Relaxed structures: WMo3O12

A uniaxial stress strained WMo3O12 along [100]. Positive strain is tensile. Indices refer to the conventional cell of the ordered crystal (Pm). The atoms and the rest of the lattice relaxed, so that the only stress is the imposed one.

WMo3O12 (Pm), -1% uniaxial strain along [100], relaxed in rVV10:
{"group": "Pm", "cell": {"a": 3.868, "b": 3.738, "c": 14.217, "beta": 90.11}, "sites": [["Mo", "1a", 0.5604, 0, 0.6064], ["Mo", "1a", 0.9378, 0, 0.1055], ["Mo", "1b", 0.0631, 0.5, 0.8951], ["O", "1a", 0.0154, 0, 0.5877], ["O", "1a", 0.4827, 0, 0.0866], ["O", "1a", 0.4984, 0, 0.4319], ["O", "1a", 0.53, 0, 0.7248], ["O", "1a", 0.9695, 0, 0.224], ["O", "1a", 0.9973, 0, 0.9321], ["O", "1b", 0.0034, 0.5, 0.0673], ["O", "1b", 0.03, 0.5, 0.7763], ["O", "1b", 0.4695, 0.5, 0.2743], ["O", "1b", 0.4953, 0.5, 0.5676], ["O", "1b", 0.5181, 0.5, 0.9133], ["O", "1b", 0.98, 0.5, 0.4127], ["W", "1b", 0.449, 0.5, 0.3944]]}

WMo3O12 (Pm), +1% uniaxial strain along [100], relaxed in rVV10:
{"group": "Pm", "cell": {"a": 3.946, "b": 3.724, "c": 14.09, "beta": 90.05}, "sites": [["Mo", "1a", 0.5737, 0, 0.6061], ["Mo", "1a", 0.9251, 0, 0.1052], ["Mo", "1b", 0.0752, 0.5, 0.8954], ["O", "1a", 0.0178, 0, 0.5897], ["O", "1a", 0.481, 0, 0.0886], ["O", "1a", 0.4979, 0, 0.4329], ["O", "1a", 0.5333, 0, 0.7254], ["O", "1a", 0.9659, 0, 0.2246], ["O", "1a", 0.9997, 0, 0.9331], ["O", "1b", 0.0005, 0.5, 0.0662], ["O", "1b", 0.0329, 0.5, 0.7757], ["O", "1b", 0.4661, 0.5, 0.2736], ["O", "1b", 0.4987, 0.5, 0.5666], ["O", "1b", 0.5193, 0.5, 0.9112], ["O", "1b", 0.9786, 0.5, 0.411], ["W", "1b", 0.4343, 0.5, 0.3947]]}

WMo3O12 (Pm), +2% uniaxial strain along [100], relaxed in rVV10:
{"group": "Pm", "cell": {"a": 3.985, "b": 3.719, "c": 14.027, "beta": 90.03}, "sites": [["Mo", "1a", 0.5795, 0, 0.606], ["Mo", "1a", 0.9195, 0, 0.1051], ["Mo", "1b", 0.0806, 0.5, 0.8955], ["O", "1a", 0.001, 0, 0.9335], ["O", "1a", 0.0184, 0, 0.5904], ["O", "1a", 0.4806, 0, 0.0893], ["O", "1a", 0.4971, 0, 0.4332], ["O", "1a", 0.535, 0, 0.7257], ["O", "1a", 0.9642, 0, 0.2249], ["O", "1b", 0.0343, 0.5, 0.7754], ["O", "1b", 0.4645, 0.5, 0.2732], ["O", "1b", 0.5004, 0.5, 0.5662], ["O", "1b", 0.5195, 0.5, 0.9104], ["O", "1b", 0.9784, 0.5, 0.4104], ["O", "1b", 0.999, 0.5, 0.0658], ["W", "1b", 0.4279, 0.5, 0.3948]]}

WMo3O12 (Pm), +2% uniaxial strain along [100], other dimensions held, relaxed in rVV10:
{"group": "Pm", "cell": {"a": 3.985, "b": 3.731, "c": 14.15, "beta": 90.08}, "sites": [["Mo", "1a", 0.5787, 0, 0.605], ["Mo", "1a", 0.9204, 0, 0.1042], ["Mo", "1b", 0.0796, 0.5, 0.8965], ["O", "1a", 0.0013, 0, 0.9339], ["O", "1a", 0.0178, 0, 0.5897], ["O", "1a", 0.4812, 0, 0.0886], ["O", "1a", 0.4968, 0, 0.4335], ["O", "1a", 0.5344, 0, 0.7237], ["O", "1a", 0.9652, 0, 0.223], ["O", "1b", 0.0332, 0.5, 0.7774], ["O", "1b", 0.4651, 0.5, 0.2752], ["O", "1b", 0.5008, 0.5, 0.5658], ["O", "1b", 0.5187, 0.5, 0.9113], ["O", "1b", 0.9792, 0.5, 0.4111], ["O", "1b", 0.9986, 0.5, 0.0655], ["W", "1b", 0.4289, 0.5, 0.3957]]}
